Relaxed structures: Ti3Sn

In Ti3Sn, every Ti atom was replaced by Zr or Hf. Each began in the structure of Ti3Sn, and the atoms and the lattice relaxed within its symmetry.

Ti3Sn (Cmcm), relaxed in r2SCAN (VASP):
{"group": "Cmcm", "cell": {"a": 5.734, "b": 10.502, "c": 4.738}, "sites": [["Sn", "4c", 0, 0.3326, 0.25], ["Ti", "4c", 0, 0.1789, 0.75], ["Ti", "8g", 0.2418, 0.073, 0.25]]}

Zr3Sn (Cmcm), unstable to distortion according to a learned potential, relaxed in r2SCAN (VASP):
{"group": "Cmcm", "cell": {"a": 6.116, "b": 11.315, "c": 5.155}, "sites": [["Sn", "4c", 0, 0.3334, 0.25], ["Zr", "4c", 0, 0.1842, 0.75], ["Zr", "8g", 0.2456, 0.0735, 0.25]]}

Zr3Sn (Cmcm), unstable to distortion according to a learned potential, relaxed in PBEsol (VASP):
{"group": "Cmcm", "cell": {"a": 6.051, "b": 11.125, "c": 5.114}, "sites": [["Sn", "4c", 0, 0.3332, 0.25], ["Zr", "4c", 0, 0.1836, 0.75], ["Zr", "8g", 0.2453, 0.0741, 0.25]]}

Hf3Sn (Cmcm), relaxed in PBEsol (VASP):
{"group": "Cmcm", "cell": {"a": 6.113, "b": 10.848, "c": 5.035}, "sites": [["Hf", "4c", 0, 0.1729, 0.75], ["Hf", "8g", 0.2466, 0.0786, 0.25], ["Sn", "4c", 0, 0.3328, 0.25]]}

Zr3Sn (Cmcm), held on the lattice of Ti3Sn, relaxed in r2SCAN (VASP):
{"group": "Cmcm", "cell": {"a": 5.733, "b": 10.501, "c": 4.737}, "sites": [["Sn", "4c", 0, 0.333, 0.25], ["Zr", "4c", 0, 0.186, 0.75], ["Zr", "8g", 0.2438, 0.0734, 0.25]]}

Zr3Sn (Cmcm), held on the lattice of Ti3Sn, relaxed in PBEsol (VASP):
{"group": "Cmcm", "cell": {"a": 5.69, "b": 10.377, "c": 4.688}, "sites": [["Sn", "4c", 0, 0.3331, 0.25], ["Zr", "4c", 0, 0.1848, 0.75], ["Zr", "8g", 0.2437, 0.0742, 0.25]]}
